Relaxed structures: Au3InSb2

In Au3InSb2, every Au atom was replaced by Cu or Ag. Each began in the structure of Au3InSb2, and the atoms and the lattice relaxed within its symmetry.

Au3InSb2 (I4/mmm), relaxed in rev-vdW-DF2 (VASP):
{"group": "I4/mmm", "cell": {"a": 4.007, "c": 17.402}, "sites": [["Au", "2a", 0, 0, 0], ["Au", "4e", 0, 0, 0.3287], ["In", "2b", 0, 0, 0.5], ["Sb", "4e", 0, 0, 0.1591]]}

Au3InSb2 (I4/mmm), relaxed in TM (VASP):
{"group": "I4/mmm", "cell": {"a": 3.942, "c": 17.269}, "sites": [["Au", "2a", 0, 0, 0], ["Au", "4e", 0, 0, 0.326], ["In", "2b", 0, 0, 0.5], ["Sb", "4e", 0, 0, 0.1573]]}

Au3InSb2 (I4/mmm), relaxed in HSE06 (our DFT code):
{"group": "I4/mmm", "cell": {"a": 3.966, "c": 17.702}, "sites": [["Au", "2a", 0, 0, 0], ["Au", "4e", 0, 0, 0.3261], ["In", "2b", 0, 0, 0.5], ["Sb", "4e", 0, 0, 0.1545]]}

Cu3InSb2 (I4/mmm), unstable to distortion according to a learned potential, relaxed in PBEsol (our DFT code):
{"group": "I4/mmm", "cell": {"a": 3.676, "c": 16.908}, "sites": [["Cu", "2a", 0, 0, 0], ["Cu", "4e", 0, 0, 0.3067], ["In", "2b", 0, 0, 0.5], ["Sb", "4e", 0, 0, 0.1513]]}

Cu3InSb2 (I4/mmm), unstable to distortion according to a learned potential, relaxed in rev-vdW-DF2 (VASP):
{"group": "I4/mmm", "cell": {"a": 3.74, "c": 17.022}, "sites": [["Cu", "2a", 0, 0, 0], ["Cu", "4e", 0, 0, 0.31], ["In", "2b", 0, 0, 0.5], ["Sb", "4e", 0, 0, 0.1523]]}

Cu3InSb2 (I4/mmm), unstable to distortion according to a learned potential, relaxed in TM (VASP):
{"group": "I4/mmm", "cell": {"a": 3.634, "c": 17.019}, "sites": [["Cu", "2a", 0, 0, 0], ["Cu", "4e", 0, 0, 0.3019], ["In", "2b", 0, 0, 0.5], ["Sb", "4e", 0, 0, 0.1492]]}

Cu3InSb2 (I4/mmm), unstable to distortion according to a learned potential, relaxed in HSE06 (our DFT code):
{"group": "I4/mmm", "cell": {"a": 3.718, "c": 17.266}, "sites": [["Cu", "2a", 0, 0, 0], ["Cu", "4e", 0, 0, 0.3041], ["In", "2b", 0, 0, 0.5], ["Sb", "4e", 0, 0, 0.149]]}

Ag3InSb2 (I4/mmm), unstable to distortion according to a learned potential, relaxed in PBEsol (our DFT code):
{"group": "I4/mmm", "cell": {"a": 3.911, "c": 18.028}, "sites": [["Ag", "2a", 0, 0, 0], ["Ag", "4e", 0, 0, 0.3108], ["In", "2b", 0, 0, 0.5], ["Sb", "4e", 0, 0, 0.1508]]}

Ag3InSb2 (I4/mmm), unstable to distortion according to a learned potential, relaxed in rev-vdW-DF2 (VASP):
{"group": "I4/mmm", "cell": {"a": 3.978, "c": 18.117}, "sites": [["Ag", "2a", 0, 0, 0], ["Ag", "4e", 0, 0, 0.314], ["In", "2b", 0, 0, 0.5], ["Sb", "4e", 0, 0, 0.1518]]}

Ag3InSb2 (I4/mmm), unstable to distortion according to a learned potential, relaxed in TM (VASP):
{"group": "I4/mmm", "cell": {"a": 3.882, "c": 18.2}, "sites": [["Ag", "2a", 0, 0, 0], ["Ag", "4e", 0, 0, 0.3054], ["In", "2b", 0, 0, 0.5], ["Sb", "4e", 0, 0, 0.1487]]}

Ag3InSb2 (I4/mmm), unstable to distortion according to a learned potential, relaxed in HSE06 (our DFT code):
{"group": "I4/mmm", "cell": {"a": 3.962, "c": 18.352}, "sites": [["Ag", "2a", 0, 0, 0], ["Ag", "4e", 0, 0, 0.3096], ["In", "2b", 0, 0, 0.5], ["Sb", "4e", 0, 0, 0.1492]]}
